Relaxed structures: Ga3AlN3P

One point defect at a time was put into Ga3AlN3P: N vacancy (site 3 of 3); Al vacancy. The perfect cell has 32 atoms. Its lattice was held, and the atoms relaxed.

Ga3AlN3P (P3m1), relaxed in PBEsol (VASP):
{"group": "P3m1", "cell": {"a": 3.318, "c": 11.077}, "sites": [["Al", "1c", "2/3", "1/3", 0.5361], ["Ga", "1a", 0, 0, 0.2205], ["Ga", "1a", 0, 0, 0.7608], ["Ga", "1c", "2/3", "1/3", 0.9905], ["N", "1a", 0, 0, 0.9368], ["N", "1c", "2/3", "1/3", 0.167], ["N", "1c", "2/3", "1/3", 0.7062], ["P", "1a", 0, 0, 0.4322]]}

A neutral N vacancy (site 3 of 3) in Ga3AlN3P (P3m1), 32-atom cell, relaxed in PBEsol (VASP):
{"group": "P3m1", "cell": {"a": 6.635, "c": 11.077}, "sites": [["Al", "1a", 0, 0, 0.5812], ["Al", "3d", 0.003, 0.5015, 0.5352], ["Ga", "1a", 0, 0, 0.988], ["Ga", "1c", "2/3", "1/3", 0.2177], ["Ga", "1c", "2/3", "1/3", 0.7591], ["Ga", "3d", 0.0006, 0.5003, 0.9876], ["Ga", "3d", 0.1653, 0.3307, 0.7543], ["Ga", "3d", 0.1661, 0.3322, 0.2213], ["N", "1a", 0, 0, 0.1651], ["N", "1c", "2/3", "1/3", 0.936], ["N", "3d", 0.0011, 0.5006, 0.1659], ["N", "3d", 0.1662, 0.3324, 0.933], ["N", "3d", 0.501, 0.002, 0.7046], ["P", "1c", "2/3", "1/3", 0.4293], ["P", "3d", 0.155, 0.3101, 0.4373]]}

A neutral Al vacancy in Ga3AlN3P (P3m1), 32-atom cell, relaxed in PBEsol (VASP):
{"group": "P3m1", "cell": {"a": 6.635, "c": 11.077}, "sites": [["Al", "3d", 0.3474, 0.1737, 0.534], ["Ga", "1a", 0, 0, 0.2172], ["Ga", "1a", 0, 0, 0.7579], ["Ga", "1b", "1/3", "2/3", 0.9844], ["Ga", "3d", 0.0031, 0.5015, 0.2217], ["Ga", "3d", 0.0093, 0.5047, 0.7591], ["Ga", "3d", 0.3361, 0.168, 0.99], ["N", "1a", 0, 0, 0.9359], ["N", "1b", "1/3", "2/3", 0.1629], ["N", "1b", "1/3", "2/3", 0.72], ["N", "3d", 0.334, 0.167, 0.169], ["N", "3d", 0.3351, 0.1675, 0.7031], ["N", "3d", 0.502, 0.0041, 0.9377], ["P", "1a", 0, 0, 0.4304], ["P", "3d", 0.0767, 0.5383, 0.4374]]}
